Tetragonal Hf5Hg from first principles

Hf5Hg was derived from Zr5Zn (P4/mmm) by replacing Zn by Hg, then replacing Zr by Hf.

The geometry is from r2SCAN (our DFT code, 500 eV cutoff) under symmetry constraints. Values from the hybrid HSE06 (our DFT code), PBEsol (our DFT code) and the machine-learned potential MACE-MPA-0 follow a separate relaxation.

Computing times, on virtual CPUs of a shared AMD EPYC server
Method | k-points | One run
r2SCAN (our DFT code) | 11×11×3 | 49 s on 1 CPU
r2SCAN (VASP) | 11×11×3 | not given
PBEsol (our DFT code) | 11×11×3 | 32 s on 1 CPU
TPSS (VASP) | 11×11×3 | not given
MS-PBEl (VASP) | 11×11×3 | not given
HSE06 (our DFT code) | 9×9×3 | 37 s on 6 CPUs
MACE-MPA-0 | n/a | under 1 s on 1 CPU
One run is the wall time to compute the 6-atom cell from scratch, at fixed geometry with those k-points, plus any analysis of its bands, orbitals and charges, which differs between methods.

HSE06 tends to make a metal's bands too wide and its moments too large, so a GGA is often nearer to measurement. The density of states is a broadened average over interpolated bands, and can be 20% or more from the value at the Fermi level itself.

The crystal is tetragonal, P4/mmm (No. 123), with a = 3.170 Å, c = 13.101 Å. Its sites are Hg 1d (1/2, 1/2, 1/2); Hf 1a (0, 0, 0), 2g (0, 0, 0.3376), 2h (1/2, 1/2, 0.1723).

Property | Method and value
Formation energy (eV/atom) | r2SCAN gives −0.037, HSE06 gives −0.038, PBEsol gives −0.066, MACE-MPA-0 gives −0.028
Volume per atom (Å³) | r2SCAN gives 21.94, HSE06 gives 22.31, PBEsol gives 21.19, MACE-MPA-0 gives 21.98
Bulk modulus (GPa) | HSE06 gives 112, PBEsol gives 111, MACE-MPA-0 gives 106
Density of states at E_F (states/eV per atom) | r2SCAN gives 1.06, HSE06 gives 0.85, PBEsol gives 1.15
Shear modulus (GPa) | HSE06 gives 59, PBEsol gives 49, MACE-MPA-0 gives 38
Debye temperature from elasticity (K) | HSE06 gives 246, PBEsol gives 224, MACE-MPA-0 gives 199
Highest phonon at Γ (cm⁻¹) | r2SCAN gives 142, HSE06 gives 145, PBEsol gives 140, MACE-MPA-0 gives 121

It has no band gap in r2SCAN, and the states at the Fermi level are mainly Hf d. It has none in HSE06 either.

At 0 K, r2SCAN finds no imaginary vibration at the zone centre.